Magnetic moments of Dy2Ni6Tl3 (R-3c)

The starting structure is that of Eu2Au6Al3 (R-3c), with Eu replaced by Dy, Au replaced by Ni, and Al replaced by Tl.

Method
VASP relaxed the atoms and the lattice in PBE, with PBE PAW potentials (Ni_pv, Dy_3, Tl_d), a 520 eV cutoff, Gaussian smearing of 0.1 eV and 4×4×4 k-points along the computed cell's own vectors. The spins are collinear and spin–orbit coupling is left out, so no moment has an orbital part. An atom's moment is the part within a sphere round it, so the atoms' moments needn't add up to the cell's.

Computing times, on virtual CPUs of a shared Intel Xeon server
Method | k-points | Work | Runs | Total CPU time
PBE (VASP) | 4×4×4 | 1 cell of 22 atoms, relaxed | 20 | 23 h
A total includes any relaxation, mostly from another method's geometry, and further runs for band edges, spin states, other properties or references, whose cells and meshes can differ.

A machine-learned potential finds that the relaxed structure, once disturbed, distorts and gains about 53 meV per atom or more. The atoms moved far, or the cell changed much in shape, as it relaxed. So its bonds may not be those of the starting structure. The 4f electrons of Dy are frozen in the core, as in Dy³⁺, so no computed moment includes theirs. By Hund's rules the free ion has 10 μB, from spin and orbit together, and a crystal's field can lower that. The PBE formation energy is against the pure elements, each relaxed by the same method, and has no fitted corrections. In a test on known compounds, such values lay typically 0.05 eV per atom from measured enthalpies, and over 0.18 in one case of ten. It doesn't show whether the crystal is stable against other compounds.

Results
Property | Method and value
Net spin moment of the 22-atom cell, without the 4f electrons of Dy | PBE gives 0.00 μB
Formation energy | PBE gives −0.058 eV/atom
Volume | PBE gives 17.38 Å³ per atom

In PBE the state given has no atom with a moment of 0.1 μB or more, and no gap or one of under 0.1 eV. Its spins started with sizes of 1.5 μB on Ni. The crystal was first relaxed from a start with parallel spins, and two other patterns of signs were then tried at that geometry. Both ended with much the same moments as the first. An order that wasn't tried may lie lower. The relaxation kept the symmetry of the atoms and their starting spins. Any distortions of under 0.02 Å were then averaged out.

Structure
The crystal is trigonal, R-3c (No. 167, hexagonal axes), with a = 7.396 Å, c = 24.216 Å. These and the sites are of the conventional cell, and the computed one has 22 atoms.

Element | Site | Position | Spin moment in PBE, without the 4f electrons of Dy (μB)
Ni | 36f | 0.2039, 0.2324, 0.0370 | 0.00
Dy | 12c | 0, 0, 0.1396 | 0.00
Tl | 18e | 0, 0.7427, 1/4 | 0.00